Relaxed structures: CaLa2ZrO6

Films of CaLa2ZrO6 with (010) faces were cut to different thicknesses. Each has the bulk's composition, and bare surfaces. Indices refer to the conventional cell of the ordered crystal (P21/c). The in-plane lattice was held at the bulk's, and all atoms relaxed.

CaLa2ZrO6 (P21/c), relaxed in r2SCAN+D3(BJ)-ATM:
{"group": "P2_1/c", "cell": {"a": 5.786, "b": 6.006, "c": 10.131, "beta": 124.6}, "sites": [["Ca", "2b", 0.5, 0, 0], ["La", "4e", 0.2683, 0.0519, 0.253], ["O", "4e", 0.1137, 0.0545, 0.7358], ["O", "4e", 0.2511, 0.7102, 0.5705], ["O", "4e", 0.3522, 0.1834, 0.5585], ["Zr", "2c", 0, 0, 0.5]]}

The (010) surface of CaLa2ZrO6 (P21/c), 6.0 Å film, relaxed in HSE06:
20
Lattice="5.7826 0.0011 0 -0.0321 8.3776 0 0 0 18.5197" pbc="T T F"
O 4.147 8.377 6.693
O 3.666 4.011 7.083
O 0.638 1.955 7.416
La 3.123 6.247 7.356
La 2.902 1.89 7.685
Zr 5.688 0.106 7.988
Ca 5.678 4.035 8.057
O 5.104 6.429 8.414
O 1.838 7.984 8.362
O 1.736 5.049 9.063
O 4.643 0.861 9.457
O 2.228 2.24 10.105
O 4.745 3.796 10.158
Zr 2.78 4.294 10.531
Ca 2.771 8.223 10.462
La -0.005 6.078 10.835
O 3.513 6.144 11.104
La 0.247 2.058 11.164
O 0.759 8.2 11.437
O 1.272 4.188 11.827

The (010) surface of CaLa2ZrO6 (P21/c), 6.0 Å film, relaxed in PBEsol:
20
Lattice="5.7558 0 0 -0.0336 8.3147 0 0 0 18.5197" pbc="T T F"
O 4.12 8.309 6.707
O 3.652 3.982 7.099
La 3.101 6.202 7.349
O 0.634 1.942 7.413
La 2.892 1.87 7.701
Zr 5.663 0.103 8.011
Ca 5.654 4.001 8.06
O 5.075 6.369 8.427
O 1.844 7.924 8.381
O 1.717 5.028 9.048
O 4.611 0.87 9.472
O 2.214 2.212 10.093
O 4.738 3.767 10.139
Zr 2.768 4.26 10.509
Ca 2.759 8.158 10.46
La -0.003 6.028 10.819
O 3.495 6.1 11.107
La 0.239 2.045 11.17
O 0.757 8.139 11.421
O 1.258 4.152 11.812

The (010) surface of CaLa2ZrO6 (P21/c), 6.0 Å film, relaxed in r2SCAN:
20
Lattice="5.795 0.0011 0 -0.0322 8.3741 0 0 0 18.5197" pbc="T T F"
O 4.163 0.023 6.7
O 3.672 4.015 7.046
La 3.114 6.248 7.345
O 0.642 1.96 7.433
La 2.918 1.911 7.72
Zr 5.702 0.103 7.984
Ca 5.689 4.05 8.02
O 5.138 6.404 8.361
O 1.839 7.972 8.415
O 1.749 5.006 9.04
O 4.663 0.82 9.48
O 4.753 3.785 10.105
O 2.257 2.216 10.159
Zr 2.788 4.289 10.536
Ca 2.775 8.236 10.5
La 0.004 6.097 10.8
O 3.523 6.147 11.087
La 0.232 2.06 11.175
O 0.758 8.201 11.473
O 1.249 4.209 11.82

The (010) surface of CaLa2ZrO6 (P21/c), 6.0 Å film, relaxed in r2SCAN+D3(BJ)-ATM:
20
Lattice="5.7843 0.0005 0 -0.033 8.3465 0 0 0 18.5197" pbc="T T F"
O 4.145 0.029 6.704
O 3.664 4.003 7.03
La 3.101 6.228 7.34
O 0.643 1.954 7.432
La 2.916 1.912 7.732
Zr 5.692 0.101 7.982
Ca 5.679 4.04 8.008
O 5.133 6.376 8.345
O 1.833 7.941 8.433
O 1.752 4.978 9.034
O 4.661 0.805 9.486
O 4.741 3.768 10.087
O 2.257 2.202 10.175
Zr 2.783 4.274 10.538
Ca 2.77 8.213 10.512
La 0.007 6.085 10.788
O 3.519 6.128 11.087
La 0.225 2.054 11.179
O 0.756 8.175 11.49
O 1.236 4.202 11.815

The (010) surface of CaLa2ZrO6 (P21/c), 9.0 Å film, relaxed in HSE06:
30
Lattice="5.7826 0.0011 0 -0.0321 8.3776 0 0 0 21.5084" pbc="T T F"
O 3.505 4.056 6.886
O 3.855 0.192 6.969
O 0.629 1.921 7.418
Ca 5.636 4.074 7.65
La 2.954 6.231 7.565
Zr 5.619 0.127 7.933
La 2.855 2.14 7.947
O 5.198 6.368 7.961
O 1.576 7.807 8.818
O 1.736 4.765 9.063
O 4.764 0.615 9.606
O 4.601 3.78 9.654
La 0.098 6.136 10.352
O 2.194 2.22 10.468
Ca 2.891 0.001 10.754
Zr 2.875 4.189 10.754
O 3.557 6.159 11.041
La 5.652 2.243 11.156
O 1.149 4.599 11.854
O 0.987 7.764 11.902
O 4.015 3.614 12.445
O 4.174 0.572 12.691
O 0.552 2.01 13.548
La 2.895 6.239 13.562
Zr 0.131 8.251 13.575
La 2.797 2.147 13.943
Ca 0.115 4.305 13.858
O 5.121 6.458 14.09
O 1.895 8.187 14.539
O 2.245 4.322 14.622

The (010) surface of CaLa2ZrO6 (P21/c), 9.0 Å film, relaxed in PBEsol:
30
Lattice="5.7558 0 0 -0.0336 8.3147 0 0 0 21.5084" pbc="T T F"
O 3.494 4.027 6.913
O 3.817 0.177 6.993
O 0.639 1.911 7.42
Ca 5.616 4.041 7.65
La 2.936 6.185 7.59
Zr 5.596 0.125 7.94
La 2.85 2.124 7.99
O 5.19 6.309 7.963
O 1.57 7.743 8.853
O 1.716 4.706 9.064
O 4.732 0.62 9.612
O 4.583 3.747 9.645
La 0.095 6.088 10.347
O 2.183 2.189 10.492
Ca 2.878 0 10.754
Zr 2.861 4.157 10.754
O 3.539 6.126 11.016
La 5.627 2.226 11.161
O 1.139 4.568 11.863
O 0.99 7.695 11.897
O 4.007 3.609 12.445
O 4.152 0.571 12.655
O 0.533 2.005 13.546
La 2.873 6.191 13.518
Zr 0.126 8.19 13.569
La 2.786 2.129 13.919
Ca 0.106 4.274 13.858
O 5.083 6.403 14.089
O 1.905 8.138 14.516
O 2.228 4.288 14.595

The (010) surface of CaLa2ZrO6 (P21/c), 9.0 Å film, relaxed in r2SCAN:
30
Lattice="5.795 0.0011 0 -0.0322 8.3741 0 0 0 21.5084" pbc="T T F"
O 3.518 4.056 6.879
O 3.862 0.187 6.96
O 0.634 1.927 7.415
Ca 5.658 4.075 7.635
La 2.962 6.229 7.568
Zr 5.638 0.126 7.92
O 5.232 6.359 7.942
La 2.872 2.142 7.957
O 1.59 7.813 8.827
O 1.73 4.735 9.056
O 4.773 0.6 9.604
O 4.607 3.768 9.637
La 0.096 6.14 10.351
O 2.205 2.208 10.503
Ca 2.897 0.001 10.754
Zr 2.881 4.188 10.754
O 3.557 6.167 11.006
La 5.667 2.236 11.157
O 1.156 4.607 11.871
O 0.99 7.775 11.905
O 4.033 3.64 12.452
O 4.173 0.562 12.681
O 0.531 2.016 13.566
La 2.891 6.234 13.552
Zr 0.125 8.25 13.588
La 2.801 2.146 13.94
Ca 0.105 4.301 13.873
O 5.129 6.448 14.093
O 1.901 8.188 14.549
O 2.244 4.319 14.629

The (010) surface of CaLa2ZrO6 (P21/c), 9.0 Å film, relaxed in r2SCAN+D3(BJ)-ATM:
30
Lattice="5.7843 0.0005 0 -0.033 8.3465 0 0 0 21.5084" pbc="T T F"
O 3.51 4.042 6.881
O 3.851 0.183 6.961
O 0.635 1.922 7.413
Ca 5.65 4.06 7.635
La 2.955 6.208 7.573
Zr 5.629 0.123 7.919
O 5.229 6.335 7.94
La 2.868 2.133 7.966
O 1.588 7.791 8.834
O 1.724 4.713 9.058
O 4.763 0.595 9.603
O 4.597 3.753 9.635
La 0.095 6.122 10.352
O 2.201 2.197 10.51
Ca 2.892 0 10.754
Zr 2.876 4.173 10.754
O 3.551 6.15 10.999
La 5.656 2.225 11.157
O 1.154 4.594 11.874
O 0.988 7.752 11.905
O 4.027 3.634 12.45
O 4.164 0.556 12.674
La 2.883 6.214 13.542
O 0.522 2.012 13.568
Zr 0.122 8.224 13.589
La 2.797 2.139 13.936
Ca 0.101 4.287 13.873
O 5.116 6.425 14.095
O 1.9 8.164 14.547
O 2.241 4.305 14.627

The (010) surface of CaLa2ZrO6 (P21/c), 12.0 Å film, relaxed in HSE06:
40
Lattice="5.7826 0.0011 0 -0.0321 8.3776 0 0 0 24.4971" pbc="T T F"
O 3.561 4.065 6.886
O 3.89 0.181 6.964
O 0.657 1.915 7.381
La 3.002 6.231 7.574
Ca 5.684 4.081 7.693
Zr 5.658 0.123 7.923
La 2.885 2.14 7.885
O 5.244 6.374 7.974
O 1.613 7.816 8.812
O 1.779 4.788 9.065
O 4.83 0.596 9.617
O 4.673 3.748 9.69
O 2.202 2.228 10.343
La 0.166 6.189 10.395
Ca 2.892 0.037 10.691
Zr 2.921 4.157 10.73
O 3.6 6.159 10.979
La 5.741 2.196 11.156
O 1.238 4.643 11.87
O 1.083 7.744 12.038
O 3.99 3.556 12.46
O 4.146 0.454 12.627
La 2.834 6.384 13.341
O 0.725 1.97 13.519
Ca -0.015 4.225 13.806
Zr 0.013 8.346 13.767
La 3.074 2.001 14.102
O 5.077 6.418 14.154
O 1.766 7.936 14.807
O 1.922 4.785 14.88
O 4.687 0.599 15.432
O 4.52 3.628 15.685
O 2.368 2.184 16.523
Zr 2.75 4.311 16.574
La -0.022 6.328 16.612
Ca 2.777 8.269 16.804
La 0.127 2.041 16.923
O 3.532 6.105 17.116
O 0.983 4.369 17.533
O 0.653 8.253 17.611

The (010) surface of CaLa2ZrO6 (P21/c), 12.0 Å film, relaxed in PBEsol:
40
Lattice="5.7558 0 0 -0.0336 8.3147 0 0 0 24.4971" pbc="T T F"
O 3.55 4.035 6.92
O 3.854 0.166 6.989
O 0.665 1.908 7.388
La 2.983 6.185 7.602
Ca 5.664 4.047 7.702
Zr 5.632 0.122 7.936
La 2.879 2.123 7.933
O 5.23 6.315 7.989
O 1.606 7.755 8.848
O 1.761 4.736 9.072
O 4.794 0.604 9.628
O 4.659 3.717 9.692
O 2.185 2.2 10.363
La 0.163 6.143 10.395
Ca 2.877 0.036 10.701
Zr 2.907 4.127 10.738
O 3.58 6.127 10.967
La 5.713 2.178 11.167
O 1.228 4.614 11.881
O 1.081 7.692 12.032
O 3.976 3.535 12.465
O 4.122 0.457 12.616
La 2.819 6.335 13.33
O 0.719 1.97 13.53
Ca -0.017 4.193 13.796
Zr 0.012 8.285 13.759
La 3.058 1.986 14.102
O 5.046 6.358 14.134
O 1.764 7.875 14.805
O 1.899 4.761 14.869
O 4.655 0.578 15.425
O 4.5 3.597 15.649
O 2.369 2.158 16.508
Zr 2.738 4.28 16.561
La -0.016 6.28 16.564
Ca 2.769 8.205 16.795
La 0.122 2.028 16.895
O 3.526 6.066 17.109
O 0.959 4.324 17.508
O 0.655 8.192 17.577

The (010) surface of CaLa2ZrO6 (P21/c), 12.0 Å film, relaxed in r2SCAN:
40
Lattice="5.795 0.0011 0 -0.0322 8.3741 0 0 0 24.4971" pbc="T T F"
O 3.898 0.177 6.946
O 3.575 4.063 6.876
O 0.66 1.924 7.375
La 3.008 6.229 7.567
Ca 5.704 4.081 7.678
Zr 5.675 0.123 7.906
La 2.901 2.14 7.891
O 5.271 6.365 7.958
O 1.625 7.824 8.811
O 1.775 4.765 9.053
O 4.835 0.585 9.609
O 4.677 3.738 9.673
O 2.208 2.217 10.363
La 0.16 6.194 10.391
Ca 2.897 0.035 10.69
Zr 2.922 4.156 10.727
O 3.596 6.167 10.954
La 5.753 2.188 11.154
O 1.235 4.644 11.875
O 1.082 7.763 12.03
O 3.996 3.577 12.467
O 4.148 0.458 12.622
La 2.839 6.374 13.343
O 0.714 1.98 13.543
Ca -0.016 4.221 13.807
Zr 0.009 8.342 13.77
La 3.073 2.008 14.106
O 5.089 6.405 14.134
O 1.764 7.925 14.824
O 1.921 4.771 14.888
O 4.688 0.578 15.445
O 4.539 3.637 15.686
O 2.389 2.177 16.539
Zr 2.761 4.309 16.591
La -0.013 6.327 16.606
Ca 2.791 8.268 16.819
La 0.126 2.042 16.93
O 3.541 6.112 17.122
O 0.984 4.363 17.551
O 0.661 8.25 17.621

The (010) surface of CaLa2ZrO6 (P21/c), 12.0 Å film, relaxed in r2SCAN+D3(BJ)-ATM:
40
Lattice="5.7843 0.0005 0 -0.033 8.3465 0 0 0 24.4971" pbc="T T F"
O 3.888 0.173 6.949
O 3.567 4.05 6.881
O 0.661 1.919 7.376
La 3 6.209 7.573
Ca 5.696 4.067 7.681
Zr 5.666 0.121 7.909
La 2.897 2.132 7.904
O 5.266 6.341 7.96
O 1.624 7.802 8.819
O 1.769 4.745 9.057
O 4.824 0.58 9.611
O 4.668 3.724 9.675
O 2.202 2.206 10.372
La 0.157 6.176 10.394
Ca 2.892 0.034 10.694
Zr 2.916 4.142 10.729
O 3.587 6.15 10.952
La 5.741 2.177 11.158
O 1.232 4.631 11.879
O 1.078 7.743 12.028
O 3.987 3.57 12.469
O 4.14 0.458 12.619
La 2.832 6.35 13.339
O 0.712 1.977 13.545
Ca -0.017 4.207 13.803
Zr 0.007 8.315 13.768
La 3.065 2.004 14.103
O 5.078 6.38 14.125
O 1.76 7.897 14.822
O 1.915 4.753 14.886
O 4.678 0.572 15.44
O 4.532 3.629 15.678
O 2.391 2.168 16.537
Zr 2.757 4.294 16.589
La -0.011 6.305 16.593
Ca 2.787 8.24 16.816
La 0.124 2.036 16.924
O 3.536 6.093 17.121
O 0.98 4.346 17.548
O 0.658 8.223 17.616
